Relaxed structures: MgCu2Se2

Films of MgCu2Se2 with (11-20) faces were cut to different thicknesses. Each has the bulk's composition, and bare surfaces. Indices refer to the conventional cell of the ordered crystal (R-3m). The in-plane lattice was held at the bulk's, and all atoms relaxed.

MgCu2Se2 (R-3m), relaxed in r2SCAN+D3(BJ)-ATM (our DFT code):
{"group": "R-3m", "cell": {"a": 3.917, "c": 20.004}, "sites": [["Cu", "6c", 0, 0, 0.1348], ["Mg", "3a", 0, 0, 0], ["Se", "6c", 0, 0, 0.2558]]}

MgCu2Se2 (R-3m), relaxed in PBEsol+D3 (SIESTA):
{"group": "R-3m", "cell": {"a": 3.882, "c": 20.055}, "sites": [["Cu", "6c", 0, 0, 0.1346], ["Mg", "3a", 0, 0, 0], ["Se", "6c", 0, 0, 0.2566]]}

The (11-20) surface of MgCu2Se2 (R-3m), 3.9 Å film, relaxed in HSE06 (our DFT code):
10
Lattice="7.0839 -0.0113 0 -2.2088 6.5024 0 0 0 14.9567" pbc="T T F"
Se 1.095 1.77 6.222
Se 3.78 4.721 6.222
Cu 3.49 2.592 7.088
Cu 1.385 3.899 7.088
Mg -1.104 3.251 7.238
Mg 0 0 7.719
Cu 2.489 0.648 7.869
Cu 2.386 5.843 7.869
Se 4.884 1.47 8.735
Se -0.009 5.022 8.735

The (11-20) surface of MgCu2Se2 (R-3m), 3.9 Å film, relaxed in PBEsol (our DFT code):
10
Lattice="7.0249 0.0001 0 -2.1801 6.418 0 0 0 14.9567" pbc="T T F"
Se 1.106 1.763 6.197
Se 3.738 4.655 6.197
Cu 3.468 2.597 7.186
Mg -1.09 3.209 7.218
Cu 1.376 3.821 7.186
Mg 0 0 7.739
Cu 2.467 0.612 7.77
Cu 2.378 5.806 7.77
Se 4.828 1.446 8.759
Se 0.016 4.972 8.759

The (11-20) surface of MgCu2Se2 (R-3m), 3.9 Å film, relaxed in r2SCAN (our DFT code):
10
Lattice="7.0698 -0.0007 0 -2.1947 6.4611 0 0 0 14.9567" pbc="T T F"
Se 1.089 1.783 6.208
Se 3.786 4.677 6.208
Cu 3.487 2.613 7.198
Mg -1.097 3.231 7.231
Cu 1.388 3.847 7.198
Mg 0 0 7.726
Cu 2.486 0.616 7.758
Cu 2.389 5.844 7.758
Se 4.883 1.447 8.749
Se -0.008 5.014 8.749

The (11-20) surface of MgCu2Se2 (R-3m), 3.9 Å film, relaxed in r2SCAN+D3(BJ)-ATM (our DFT code):
10
Lattice="7.0406 0.0035 0 -2.1818 6.4231 0 0 0 14.9567" pbc="T T F"
Se 1.084 1.766 6.199
Se 3.775 4.661 6.199
Cu 3.476 2.6 7.191
Mg -1.091 3.212 7.217
Cu 1.383 3.826 7.191
Mg 0 0 7.74
Cu 2.474 0.615 7.766
Cu 2.385 5.812 7.766
Se 4.866 1.449 8.757
Se -0.007 4.977 8.757

The (11-20) surface of MgCu2Se2 (R-3m), 3.9 Å film, relaxed in PBEsol+D3 (SIESTA):
10
Lattice="7.051 0.0278 0 -2.1629 6.3672 0 0 0 14.9567" pbc="T T F"
Se 1.09 1.726 6.131
Se 3.798 4.669 6.131
Cu 3.494 2.597 7.183
Mg -1.081 3.184 7.186
Cu 1.394 3.798 7.183
Mg 0 0 7.771
Cu 2.475 0.615 7.774
Cu 2.413 5.78 7.774
Se 4.88 1.485 8.826
Se 0.008 4.91 8.826

The (11-20) surface of MgCu2Se2 (R-3m), 7.8 Å film, relaxed in HSE06 (our DFT code):
20
Lattice="7.0839 -0.0113 0 -2.2088 6.5024 0 0 0 18.8702" pbc="T T F"
Se 1.045 1.766 6.193
Se 3.83 4.725 6.193
Cu 3.355 2.446 6.812
Cu 1.52 4.045 6.812
Mg -1.104 3.251 6.891
Mg 0 0 7.779
Cu 2.376 0.934 8.458
Se 4.862 1.491 8.454
Se 0.013 5 8.454
Cu 2.499 5.557 8.458
Se 1.117 1.749 10.416
Cu 3.603 2.306 10.412
Cu 1.272 4.185 10.412
Se 3.758 4.742 10.416
Mg -1.104 3.251 11.091
Mg 0 0 11.979
Cu 2.625 0.794 12.058
Cu 2.25 5.697 12.058
Se 4.935 1.474 12.677
Se -0.06 5.017 12.677

The (11-20) surface of MgCu2Se2 (R-3m), 7.8 Å film, relaxed in PBEsol (our DFT code):
20
Lattice="7.0249 0.0001 0 -2.1801 6.418 0 0 0 18.8702" pbc="T T F"
Se 1.136 1.687 6.257
Se 3.709 4.731 6.257
Mg -1.09 3.209 6.827
Cu 3.38 2.504 6.97
Cu 1.465 3.914 6.97
Mg 0 0 7.912
Cu 2.43 0.882 8.454
Se 4.853 1.517 8.535
Se -0.008 4.901 8.535
Cu 2.415 5.536 8.454
Se 1.082 1.692 10.335
Se 3.763 4.726 10.335
Cu 3.505 2.327 10.416
Cu 1.339 4.091 10.416
Mg -1.09 3.209 10.958
Cu 2.555 0.705 11.9
Cu 2.29 5.713 11.9
Mg 0 0 12.043
Se 4.799 1.522 12.613
Se 0.046 4.896 12.613

The (11-20) surface of MgCu2Se2 (R-3m), 7.8 Å film, relaxed in r2SCAN (our DFT code):
20
Lattice="7.0698 -0.0007 0 -2.1947 6.4611 0 0 0 18.8702" pbc="T T F"
Se 1.08 1.758 6.2
Se 3.795 4.702 6.2
Cu 3.356 2.465 6.915
Mg -1.097 3.231 6.855
Cu 1.519 3.995 6.915
Mg 0 0 7.775
Cu 2.38 0.932 8.484
Se 4.87 1.485 8.471
Se 0.005 4.975 8.471
Cu 2.495 5.529 8.484
Se 1.103 1.744 10.399
Cu 3.592 2.298 10.386
Cu 1.283 4.162 10.386
Se 3.773 4.716 10.399
Mg -1.097 3.231 11.095
Mg 0 0 12.015
Cu 2.616 0.765 11.955
Cu 2.259 5.696 11.955
Se 4.892 1.472 12.671
Se -0.017 4.989 12.671

The (11-20) surface of MgCu2Se2 (R-3m), 7.8 Å film, relaxed in r2SCAN+D3(BJ)-ATM (our DFT code):
20
Lattice="7.0406 0.0035 0 -2.1818 6.4231 0 0 0 18.8702" pbc="T T F"
Se 1.088 1.721 6.224
Se 3.771 4.705 6.224
Mg -1.091 3.212 6.836
Cu 3.354 2.464 6.93
Cu 1.505 3.963 6.93
Mg 0 0 7.846
Cu 2.41 0.9 8.481
Se 4.865 1.507 8.497
Se -0.007 4.919 8.497
Cu 2.449 5.526 8.481
Se 1.084 1.708 10.374
Cu 3.54 2.315 10.389
Cu 1.319 4.112 10.389
Se 3.774 4.719 10.374
Mg -1.091 3.212 11.024
Cu 2.596 0.751 11.94
Cu 2.263 5.675 11.94
Mg 0 0 12.034
Se 4.862 1.494 12.646
Se -0.003 4.933 12.646

The (11-20) surface of MgCu2Se2 (R-3m), 7.8 Å film, relaxed in PBEsol+D3 (SIESTA):
20
Lattice="7.051 0.0278 0 -2.1629 6.3672 0 0 0 18.8702" pbc="T T F"
Se 1.157 1.622 6.218
Se 3.731 4.774 6.218
Mg -1.081 3.184 6.807
Cu 3.425 2.536 7.007
Cu 1.463 3.859 7.007
Mg 0 0 7.939
Cu 2.48 0.873 8.418
Cu 2.408 5.522 8.418
Se 4.925 1.56 8.593
Se -0.036 4.835 8.593
Se 1.045 1.652 10.277
Se 3.843 4.743 10.277
Cu 3.489 2.339 10.452
Cu 1.399 4.056 10.452
Mg -1.081 3.184 10.931
Cu 2.545 0.675 11.864
Cu 2.344 5.72 11.864
Mg 0 0 12.064
Se 4.813 1.59 12.652
Se 0.075 4.805 12.652

The (11-20) surface of MgCu2Se2 (R-3m), 11.7 Å film, relaxed in r2SCAN+D3(BJ)-ATM (our DFT code):
30
Lattice="7.0406 0.0035 0 -2.1818 6.4231 0 0 0 22.7837" pbc="T T F"
Se 1.084 1.698 6.241
Se 3.775 4.729 6.241
Mg -1.091 3.212 6.795
Cu 3.346 2.468 6.915
Cu 1.513 3.959 6.915
Mg 0 0 7.933
Cu 2.407 0.92 8.508
Se 4.835 1.53 8.495
Se 0.023 4.897 8.495
Cu 2.452 5.506 8.508
Se 1.069 1.601 10.398
Se 3.79 4.826 10.398
Cu 3.388 2.363 10.472
Mg -1.091 3.212 10.469
Cu 1.471 4.063 10.472
Mg 0 0 12.315
Cu 2.561 0.852 12.311
Cu 2.297 5.575 12.311
Se 4.881 1.614 12.386
Se -0.022 4.812 12.386
Se 1.114 1.685 14.288
Cu 3.543 2.295 14.275
Cu 1.316 4.132 14.275
Se 3.745 4.741 14.288
Mg -1.091 3.212 14.851
Cu 2.604 0.747 15.869
Cu 2.255 5.68 15.869
Mg 0 0 15.988
Se 4.866 1.517 16.543
Se -0.007 4.909 16.543

The (11-20) surface of MgCu2Se2 (R-3m), 11.7 Å film, relaxed in PBEsol+D3 (SIESTA):
30
Lattice="7.051 0.0278 0 -2.1629 6.3672 0 0 0 22.7837" pbc="T T F"
Se 1.138 1.607 6.249
Se 3.75 4.788 6.249
Mg -1.081 3.184 6.797
Cu 3.411 2.529 6.984
Cu 1.477 3.866 6.984
Mg 0 0 8.029
Cu 2.436 0.924 8.47
Cu 2.452 5.471 8.47
Se 4.88 1.552 8.577
Se 0.008 4.844 8.577
Se 1.065 1.574 10.374
Se 3.823 4.821 10.374
Cu 3.403 2.355 10.49
Mg -1.081 3.184 10.51
Cu 1.485 4.04 10.49
Mg 0 0 12.274
Cu 2.567 0.856 12.294
Cu 2.321 5.539 12.294
Se 4.905 1.637 12.41
Se -0.016 4.758 12.41
Se 1.09 1.66 14.207
Se 3.798 4.735 14.207
Cu 3.533 2.288 14.313
Cu 1.355 4.107 14.313
Mg -1.081 3.184 14.755
Cu 2.558 0.683 15.8
Cu 2.33 5.712 15.8
Mg 0 0 15.987
Se 4.832 1.604 16.535
Se 0.057 4.791 16.535

The (11-20) surface of MgCu2Se2 (R-3m), 15.7 Å film, relaxed in HSE06 (our DFT code):
40
Lattice="7.0839 -0.0113 0 -2.2088 6.5024 0 0 0 26.6971" pbc="T T F"
Se 1.046 1.724 6.186
Se 3.829 4.767 6.186
Cu 3.35 2.464 6.766
Mg -1.104 3.251 6.784
Cu 1.525 4.027 6.766
Mg 0 0 7.89
Cu 2.396 0.935 8.435
Se 4.839 1.539 8.425
Se 0.036 4.953 8.425
Cu 2.48 5.557 8.435
Se 1.064 1.608 10.367
Cu 3.406 2.388 10.438
Mg -1.104 3.251 10.413
Cu 1.469 4.103 10.438
Se 3.811 4.883 10.367
Mg 0 0 12.319
Cu 2.537 0.873 12.357
Se 4.878 1.64 12.365
Se -0.002 4.851 12.365
Cu 2.338 5.618 12.357
Se 1.102 1.6 14.332
Cu 3.442 2.367 14.34
Cu 1.433 4.124 14.34
Se 3.773 4.891 14.332
Mg -1.104 3.251 14.378
Mg 0 0 16.284
Cu 2.574 0.852 16.26
Se 4.916 1.632 16.33
Se -0.041 4.86 16.33
Cu 2.301 5.639 16.26
Se 1.14 1.701 18.272
Cu 3.584 2.305 18.262
Cu 1.291 4.186 18.262
Se 3.735 4.79 18.272
Mg -1.104 3.251 18.807
Mg 0 0 19.913
Cu 2.63 0.776 19.931
Cu 2.245 5.716 19.931
Se 4.933 1.516 20.511
Se -0.058 4.975 20.511

The (11-20) surface of MgCu2Se2 (R-3m), 15.7 Å film, relaxed in PBEsol (our DFT code):
40
Lattice="7.0249 0.0001 0 -2.1801 6.418 0 0 0 26.6971" pbc="T T F"
Se 1.12 1.669 6.271
Se 3.725 4.749 6.271
Mg -1.09 3.209 6.818
Cu 3.374 2.51 6.942
Cu 1.47 3.909 6.942
Mg 0 0 7.995
Cu 2.375 0.947 8.476
Se 4.803 1.509 8.522
Se 0.042 4.91 8.522
Cu 2.47 5.471 8.476
Se 1.071 1.588 10.404
Mg -1.09 3.209 10.443
Se 3.774 4.83 10.404
Cu 3.371 2.358 10.464
Cu 1.474 4.06 10.464
Mg 0 0 12.345
Cu 2.525 0.87 12.367
Se 4.819 1.622 12.378
Se 0.026 4.797 12.378
Cu 2.32 5.549 12.367
Se 1.116 1.588 14.32
Cu 3.41 2.339 14.33
Cu 1.434 4.079 14.33
Se 3.729 4.831 14.32
Mg -1.09 3.209 14.352
Cu 2.564 0.851 16.233
Cu 2.281 5.567 16.233
Mg 0 0 16.254
Se 4.864 1.621 16.293
Se -0.019 4.797 16.293
Se 1.132 1.701 18.175
Cu 3.56 2.262 18.222
Cu 1.285 4.156 18.222
Se 3.713 4.718 18.175
Mg -1.09 3.209 18.702
Cu 2.56 0.7 19.756
Cu 2.284 5.719 19.756
Mg 0 0 19.879
Se 4.815 1.54 20.427
Se 0.03 4.878 20.427

The (11-20) surface of MgCu2Se2 (R-3m), 15.7 Å film, relaxed in r2SCAN (our DFT code):
40
Lattice="7.0698 -0.0007 0 -2.1947 6.4611 0 0 0 26.6971" pbc="T T F"
Se 1.082 1.722 6.207
Se 3.794 4.739 6.207
Mg -1.097 3.231 6.774
Cu 3.351 2.478 6.886
Cu 1.524 3.982 6.886
Mg 0 0 7.876
Cu 2.4 0.936 8.488
Se 4.843 1.528 8.462
Se 0.032 4.933 8.462
Cu 2.475 5.525 8.488
Se 1.072 1.605 10.389
Mg -1.097 3.231 10.417
Se 3.803 4.855 10.389
Cu 3.385 2.376 10.47
Cu 1.49 4.085 10.47
Mg 0 0 12.326
Cu 2.551 0.876 12.368
Se 4.864 1.633 12.371
Se 0.011 4.827 12.371
Cu 2.325 5.585 12.368
Se 1.108 1.596 14.326
Cu 3.422 2.354 14.33
Cu 1.453 4.106 14.33
Se 3.767 4.864 14.326
Mg -1.097 3.231 14.371
Cu 2.587 0.854 16.227
Cu 2.288 5.606 16.227
Mg 0 0 16.28
Se 4.901 1.625 16.308
Se -0.026 4.836 16.308
Se 1.129 1.702 18.235
Cu 3.572 2.294 18.209
Cu 1.303 4.166 18.209
Se 3.746 4.758 18.235
Mg -1.097 3.231 18.821
Cu 2.622 0.752 19.811
Cu 2.254 5.709 19.811
Mg 0 0 19.923
Se 4.891 1.508 20.49
Se -0.016 4.952 20.49

The (11-20) surface of MgCu2Se2 (R-3m), 15.7 Å film, relaxed in r2SCAN+D3(BJ)-ATM (our DFT code):
40
Lattice="7.0406 0.0035 0 -2.1818 6.4231 0 0 0 26.6971" pbc="T T F"
Se 1.081 1.698 6.24
Se 3.778 4.729 6.24
Mg -1.091 3.212 6.789
Cu 3.342 2.465 6.91
Cu 1.517 3.962 6.91
Mg 0 0 7.937
Cu 2.408 0.922 8.515
Se 4.832 1.531 8.491
Se 0.027 4.895 8.491
Cu 2.451 5.504 8.515
Se 1.064 1.59 10.402
Mg -1.091 3.212 10.432
Se 3.795 4.836 10.402
Cu 3.374 2.365 10.481
Cu 1.485 4.062 10.481
Mg 0 0 12.334
Cu 2.541 0.871 12.371
Se 4.848 1.63 12.377
Se 0.01 4.796 12.377
Cu 2.318 5.556 12.371
Se 1.101 1.585 14.32
Cu 3.409 2.345 14.326
Cu 1.45 4.082 14.326
Se 3.757 4.842 14.32
Mg -1.091 3.212 14.363
Cu 2.576 0.85 16.216
Cu 2.283 5.576 16.216
Mg 0 0 16.265
Se 4.886 1.625 16.296
Se -0.027 4.802 16.296
Se 1.118 1.684 18.206
Cu 3.542 2.293 18.182
Cu 1.317 4.134 18.182
Se 3.741 4.743 18.206
Mg -1.091 3.212 18.76
Cu 2.608 0.75 19.787
Cu 2.251 5.676 19.787
Mg 0 0 19.908
Se 4.869 1.517 20.457
Se -0.01 4.91 20.457

The (11-20) surface of MgCu2Se2 (R-3m), 15.7 Å film, relaxed in PBEsol+D3 (SIESTA):
40
Lattice="7.051 0.0278 0 -2.1629 6.3672 0 0 0 26.6971" pbc="T T F"
Se 1.131 1.607 6.266
Se 3.758 4.788 6.266
Mg -1.081 3.184 6.81
Cu 3.407 2.523 6.988
Cu 1.482 3.872 6.988
Mg 0 0 8.057
Cu 2.423 0.936 8.493
Cu 2.465 5.459 8.493
Se 4.869 1.547 8.584
Se 0.019 4.848 8.584
Se 1.055 1.566 10.405
Se 3.833 4.829 10.405
Cu 3.385 2.353 10.499
Mg -1.081 3.184 10.484
Cu 1.503 4.042 10.499
Mg 0 0 12.327
Cu 2.542 0.873 12.366
Se 4.871 1.643 12.401
Se 0.018 4.752 12.401
Cu 2.346 5.523 12.366
Se 1.099 1.568 14.296
Cu 3.427 2.339 14.331
Cu 1.461 4.056 14.331
Se 3.789 4.827 14.296
Mg -1.081 3.184 14.37
Mg 0 0 16.213
Cu 2.584 0.859 16.198
Cu 2.304 5.536 16.198
Se 4.914 1.646 16.292
Se -0.026 4.749 16.292
Se 1.101 1.665 18.113
Se 3.788 4.73 18.113
Cu 3.546 2.276 18.204
Cu 1.342 4.119 18.204
Mg -1.081 3.184 18.64
Cu 2.563 0.688 19.709
Cu 2.325 5.707 19.709
Mg 0 0 19.887
Se 4.839 1.604 20.431
Se 0.049 4.791 20.431
